Relaxed structures: CuWO4

In CuWO4, one W atom in 4 was replaced by Ca or Sc. All runs used one cell of 24 atoms, in which the atoms and the lattice relaxed.

Ca substituting for W in CuWO4 (P-1), 1 in 4, spin-polarized, not the ground state, relaxed in HSE06:
24
Lattice="-4.3693 4.8669 0.0086 5.2524 5.2868 0.6126 3.6845 -0.311 -5.7815" pbc="T T T"
O 2.718 4.927 -5
O 5.387 1.91 -4.863
O 7.756 5.034 -4.801
W 6.668 3.708 -4.683
W 1.919 3.324 -4.616
O 5.871 7.251 -4.214
O 3.098 2.594 -3.559
Cu -0.016 5.996 -3.435
O 3.305 7.523 -3.366
O 0.845 4.27 -3.289
Cu 4.603 6.222 -3.294
O 5.659 4.656 -3.096
O 3.645 5.322 -2.096
O 1.139 7.195 -1.985
Cu 4.584 3.831 -1.891
O -0.924 5.3 -1.856
O 1.084 2.218 -1.709
Cu 0.032 3.718 -1.748
W -2.17 6.159 -0.613
O -1.047 3.006 -0.501
Ca 2.769 6.669 -0.528
O -0.722 7.854 -0.463
O -3.106 4.706 -0.385
O 1.715 4.722 0.068

Ca substituting for W in CuWO4 (P-1), 1 in 4, spin-polarized, not the ground state, relaxed in PBEsol:
24
Lattice="-4.3846 4.9356 0.0986 5.0154 5.139 0.3644 3.8069 -0.3225 -5.7561" pbc="T T T"
O 2.819 4.983 -4.98
O 5.356 1.834 -4.944
O 7.676 5.002 -4.815
W 1.951 3.36 -4.67
W 6.589 3.639 -4.652
O 5.692 7.113 -4.432
O 3.114 2.576 -3.569
O 3.315 7.483 -3.454
Cu -0.026 6.038 -3.416
Cu 4.519 6.111 -3.411
O 0.873 4.341 -3.302
O 5.556 4.533 -3.217
O 0.976 7.146 -2.189
O 3.596 5.23 -2.124
Cu 4.445 3.674 -1.989
O -1.006 5.293 -1.916
O 1.021 2.155 -1.836
Cu 0.008 3.709 -1.789
W -2.191 6.218 -0.657
Ca 2.49 6.503 -0.725
O -1.09 3.019 -0.511
O -3.129 4.714 -0.353
O -0.876 7.801 -0.448
O 1.572 4.551 -0.12

Ca substituting for W in CuWO4 (P-1), 1 in 4, spin-polarized, not the ground state, relaxed in r2SCAN:
24
Lattice="-4.4258 4.9386 0.0827 4.982 5.0708 0.2893 3.8482 -0.2996 -5.75" pbc="T T T"
O 5.36 1.825 -4.974
O 2.796 4.993 -5.008
O 7.757 5.014 -4.758
W 1.953 3.377 -4.682
W 6.672 3.64 -4.689
O 5.663 7.063 -4.547
O 3.096 2.581 -3.588
Cu -0.14 5.999 -3.496
Cu 4.524 6.061 -3.471
O 3.314 7.452 -3.485
O 0.853 4.342 -3.32
O 5.573 4.47 -3.268
O 0.882 7.052 -2.255
O 3.63 5.189 -2.169
Cu 4.458 3.62 -2.039
O -1.083 5.264 -1.961
O 0.992 2.155 -1.866
Cu -0.041 3.711 -1.831
Ca 2.447 6.469 -0.861
W -2.279 6.215 -0.692
O -1.1 3.024 -0.527
O -0.909 7.775 -0.49
O -3.187 4.699 -0.411
O 1.619 4.529 -0.149

Sc substituting for W in CuWO4 (P-1), 1 in 4, spin-polarized, not the ground state, relaxed in HSE06:
24
Lattice="-4.442 4.8875 0.0383 4.9483 4.9701 0.154 3.8946 -0.2165 -5.7013" pbc="T T T"
O 2.871 4.929 -5.094
O 5.478 1.901 -4.939
O 7.758 5.031 -4.809
O 5.618 6.886 -4.751
W 1.966 3.417 -4.702
W 6.71 3.634 -4.722
O 3.142 2.621 -3.657
O 3.371 7.454 -3.603
Cu -0.081 6.009 -3.525
Cu 4.52 6.029 -3.547
O 0.845 4.318 -3.448
O 5.523 4.424 -3.349
O 3.626 5.232 -2.172
O 0.951 6.985 -2.193
O -1.121 5.317 -2.053
Cu 4.492 3.638 -2.029
O 1.026 2.074 -1.915
Cu -0.11 3.642 -1.891
Sc 2.365 6.273 -0.905
W -2.294 6.118 -0.82
O -1.33 2.857 -0.641
O -0.929 7.731 -0.596
O -3.225 4.644 -0.47
O 1.64 4.529 -0.279

Sc substituting for W in CuWO4 (P-1), 1 in 4, spin-polarized, not the ground state, relaxed in PBEsol (doubtful):
24
Lattice="-4.3776 4.9095 0.1065 4.8684 4.985 0.1388 3.8853 -0.2535 -5.7282" pbc="T T T"
O 2.881 4.953 -5.068
O 5.408 1.876 -4.984
O 7.642 5.041 -4.948
O 5.583 6.897 -4.788
W 1.953 3.399 -4.691
W 6.591 3.621 -4.737
O 3.13 2.606 -3.622
Cu 4.473 6.031 -3.563
O 3.35 7.491 -3.574
Cu -0.041 6.01 -3.488
O 0.856 4.288 -3.391
O 5.484 4.409 -3.371
O 3.573 5.208 -2.172
O 1.005 7.013 -2.098
Cu 4.466 3.622 -1.994
O -1.085 5.268 -2.013
O 0.978 2.089 -1.933
Cu -0.077 3.644 -1.865
Sc 2.409 6.257 -0.872
W -2.225 6.144 -0.757
O -1.237 2.903 -0.613
O -0.937 7.73 -0.531
O -3.199 4.661 -0.405
O 1.531 4.528 -0.317

Sc substituting for W in CuWO4 (P-1), 1 in 4, spin-polarized, not the ground state, relaxed in r2SCAN:
24
Lattice="-4.4242 4.93 0.0768 4.8457 4.94 0.0757 3.9177 -0.228 -5.7282" pbc="T T T"
O 2.879 4.971 -5.107
O 5.428 1.88 -5.012
O 7.689 5.036 -4.917
O 5.544 6.874 -4.854
W 6.635 3.608 -4.777
W 1.965 3.438 -4.713
O 3.132 2.626 -3.654
Cu -0.12 6.013 -3.563
Cu 4.457 6.018 -3.617
O 3.323 7.485 -3.621
O 0.85 4.336 -3.447
O 5.475 4.388 -3.432
O 3.571 5.199 -2.22
O 0.93 6.996 -2.211
Cu 4.457 3.607 -2.057
O -1.136 5.31 -2.055
O 0.994 2.068 -1.968
Cu -0.083 3.669 -1.876
Sc 2.332 6.248 -0.957
W -2.297 6.144 -0.825
O -1.289 2.897 -0.621
O -0.964 7.741 -0.585
O -3.244 4.659 -0.461
O 1.546 4.496 -0.358
